Relaxed structures: Cd3SeTe2

One point defect at a time was put into Cd3SeTe2: Se vacancy; Te-on-Cd antisite (next to 2 Se and 2 Te); Cu interstitial. The perfect cell has 24 atoms. Its lattice was held, and the atoms relaxed.

Cd3SeTe2 (C2), relaxed in r2SCAN:
{"group": "C2", "cell": {"a": 7.607, "b": 4.527, "c": 10.261, "beta": 90.0}, "sites": [["Cd", "2a", 0, 0.5025, 0], ["Cd", "4c", 0.2489, 0.2489, 0.3454], ["Se", "2b", 0, 0.5007, 0.5], ["Te", "4c", 0.2494, 0.2495, 0.8254]]}

A neutral Se vacancy in Cd3SeTe2 (C2), 24-atom cell, relaxed in r2SCAN:
23
Lattice="-4.2165 7.7835 0.0012 8.8522 -0.0066 -0.0012 2.3164 3.8893 -10.2613" pbc="T T T"
Cd 1.335 9.48 -10.178
Te 1.142 5.951 -8.5
Te 3.618 9.765 -8.459
Te 5.668 5.65 -8.335
Te -0.765 9.906 -8.337
Cd 3.441 7.271 -7.174
Cd 7.078 7.781 -6.826
Cd 9.247 3.943 -6.657
Cd 5.314 3.488 -6.127
Se 5.63 9.624 -5.16
Se 3.468 5.643 -5.101
Se -0.901 5.919 -5.13
Cd 7.074 2.44 -4.136
Cd 5.603 6.115 -3.605
Cd 1.158 6.039 -3.435
Cd 2.44 2.597 -3.087
Te -0.045 3.785 -1.926
Te 2.541 7.935 -1.923
Te 4.549 3.94 -1.802
Te -1.845 7.731 -1.76
Cd 5.384 1.796 -0.083
Cd 0.89 1.493 0
Cd 3.504 5.878 0

A neutral Te-on-Cd antisite (next to 2 Se and 2 Te) in Cd3SeTe2 (C2), 24-atom cell, relaxed in r2SCAN:
24
Lattice="-4.2165 7.7835 0.0012 8.8522 -0.0066 -0.0012 2.3164 3.8893 -10.2613" pbc="T T T"
Cd 7.564 5.583 -10.168
Cd 3.394 5.496 -10.044
Te -1.091 9.912 -8.636
Te 1.079 6.037 -8.52
Te 3.448 9.729 -8.482
Te 5.567 5.981 -8.278
Cd 8.946 3.993 -6.88
Cd 4.606 3.817 -6.735
Cd 2.746 7.692 -6.717
Cd -1.033 7.938 -6.617
Se 0.977 9.386 -5.371
Se 1.373 2.274 -5.295
Se 3.38 5.745 -5.079
Se 7.793 5.743 -5.117
Cd 1.089 6.013 -3.577
Cd 5.538 5.99 -3.569
Te 8.293 2.071 -3.549
Cd 3.415 2.029 -3.415
Te 4.726 3.864 -1.767
Te -2.02 7.772 -1.81
Te 2.258 7.758 -1.707
Te 0.425 3.848 -1.638
Cd 3.234 5.623 -0.148
Cd -1.132 5.709 -0.016

A neutral Te-on-Cd antisite (next to 2 Se and 2 Te) in Cd3SeTe2 (C2), 24-atom cell, relaxed in PBEsol:
24
Lattice="-4.1771 7.7241 0.0005 8.7812 -0.0001 -0.0005 2.2998 3.8634 -10.0713" pbc="T T T"
Cd 7.427 5.509 -9.969
Cd 3.342 5.333 -9.794
Te -1.063 9.878 -8.482
Te 1.034 6.05 -8.386
Te 3.395 9.701 -8.35
Te 5.497 6.003 -8.073
Cd 8.899 3.991 -6.771
Cd 4.644 3.788 -6.594
Cd 2.779 7.626 -6.621
Cd -0.973 7.895 -6.472
Se 1.372 2.222 -5.264
Se 1.035 9.321 -5.243
Se 3.33 5.679 -4.979
Se 7.718 5.696 -5.017
Te 8.204 2.031 -3.482
Cd 1.056 5.952 -3.475
Cd 5.465 6.011 -3.504
Cd 3.349 2.109 -3.38
Te -1.955 7.731 -1.791
Te 4.722 3.861 -1.718
Te 2.26 7.742 -1.687
Te 0.495 3.777 -1.577
Cd -1.16 5.566 -0.084
Cd 3.195 5.578 -0.141

A neutral Cu interstitial in Cd3SeTe2 (C2), 24-atom cell, relaxed in r2SCAN:
25
Lattice="-4.2165 7.7835 0.0012 8.8522 -0.0066 -0.0012 2.3164 3.8893 -10.2613" pbc="T T T"
Cd 7.196 4.818 -10.188
Cd 3.317 5.562 -10.224
Cd 1.147 9.364 -10.225
Cd 5.698 9.47 -10.204
Te 1.054 6.132 -8.594
Te 3.507 10.063 -8.525
Te -0.908 9.979 -8.447
Te 5.455 6.194 -8.334
Cd 2.846 7.742 -6.878
Cd 4.775 4.013 -6.662
Cd 9.225 4.09 -6.671
Cd 7.211 7.869 -6.701
Se 1.173 2.001 -5.154
Se 1.382 9.697 -5.213
Se 3.278 5.73 -5.13
Se 7.795 5.856 -5.069
Cd 7.732 2.288 -3.677
Cd 3.362 2.246 -3.605
Cd 1.089 6.24 -3.527
Cd 5.366 6.247 -3.442
Te 2.851 7.797 -1.874
Te 0.325 3.93 -1.77
Te 4.79 3.897 -1.759
Te -1.678 7.86 -1.735
Cu 6.825 2.544 -0.882

A neutral Cu interstitial in Cd3SeTe2 (C2), 24-atom cell, relaxed in PBEsol:
25
Lattice="-4.1771 7.7241 0.0005 8.7812 -0.0001 -0.0005 2.2998 3.8634 -10.0713" pbc="T T T"
Cd 7.157 4.841 -9.997
Cd 3.097 5.26 -9.995
Cd 5.645 9.363 -10.018
Te 3.468 9.986 -8.395
Te 0.916 6.199 -8.306
Te -0.898 10.04 -8.328
Te 5.329 6.175 -8.248
Cd 7.278 7.742 -6.751
Cd 2.848 7.714 -6.718
Cd 9.126 4.018 -6.552
Cd 4.782 4.066 -6.476
Se -2.984 9.657 -5.128
Se 1.403 9.658 -5.117
Se 3.241 5.743 -4.964
Se 7.695 5.777 -4.993
Cd 3.325 2.237 -3.563
Cd 7.733 2.295 -3.623
Cd 5.397 6.16 -3.403
Cd 0.973 6.257 -3.363
Te -1.602 7.778 -1.756
Te 2.856 7.793 -1.786
Te 0.419 3.839 -1.709
Te 4.776 3.868 -1.724
Cu 6.88 2.61 -0.822
Cd -1.185 5.392 -0.008
